Computed properties of CdHg3Zn3Te7 (R3m)

The starting structure is that of HgTe (F-43m), with 3/7 of the Hg replaced by Zn and 1/7 of the Hg replaced by Cd in one ordered arrangement.

The geometry is from r2SCAN (VASP, 450 eV cutoff) under symmetry constraints. Single-point runs followed with the hybrid HSE06 (VASP). Values from PBEsol (VASP) follow a separate relaxation.

Computing times, on virtual CPUs of a shared Intel Xeon server
Method | k-points | One run
r2SCAN (VASP) | 6×6×6 | 4.1 min on 16 CPUs
PBEsol (VASP) | 6×6×6 | 3.7 min on 4 CPUs
HSE06 (VASP) | 3×3×3 | 9.5 min on 16 CPUs
Hartree-Fock (VASP) | 3×3×3 | 20 min on 16 CPUs
One run is the wall time to compute the 14-atom cell from scratch, at fixed geometry with those k-points, plus any analysis of its bands, orbitals and charges, which differs between methods.

Spin-orbit coupling is left out of the properties listed below, though the crystal holds Hg and Te.

The crystal is trigonal (R3m). Its primitive cell in fractional coordinates:
a, b, c = 4.502, 4.502, 26.007 Å; α, β, γ = 94.97°, 94.97°, 60°
Zn 0.0017 0.0017 0.0052
Zn 0.8574 0.8574 0.5721
Zn 0.7129 0.7129 0.1386
Cd 0.2874 0.2874 0.8622
Te 0.9677 0.9677 0.903
Te 0.2511 0.2511 0.7533
Te 0.5341 0.5341 0.6023
Te 0.8233 0.8233 0.47
Te 0.1066 0.1066 0.32
Te 0.3897 0.3897 0.1691
Te 0.6787 0.6787 0.036
Hg 0.5705 0.5705 0.7114
Hg 0.1429 0.1429 0.4286
Hg 0.4261 0.4261 0.2783

At 0 K, the machine-learned potential SevenNet-l3i5 finds no imaginary vibration in a supercell of 56 atoms.

Property | Method and value
Band gap (eV) | r2SCAN gives 0.31, HSE06 gives 0.76, PBEsol gives 0.00
Formation energy (eV/atom) | r2SCAN gives −0.382, PBEsol gives −0.264
Volume per atom (Å³) | r2SCAN gives 32.44, PBEsol gives 31.65
Harmonic-mean electron mass (m_e) | r2SCAN gives 0.037

In r2SCAN the valence edge is mainly Te p; the conduction edge is mainly Te s and Hg s. Hartree-Fock typically makes a semiconductor's gap 5.9 eV too wide. Hartree-Fock in the program VASP disagrees on the band gap, giving 6.57 eV.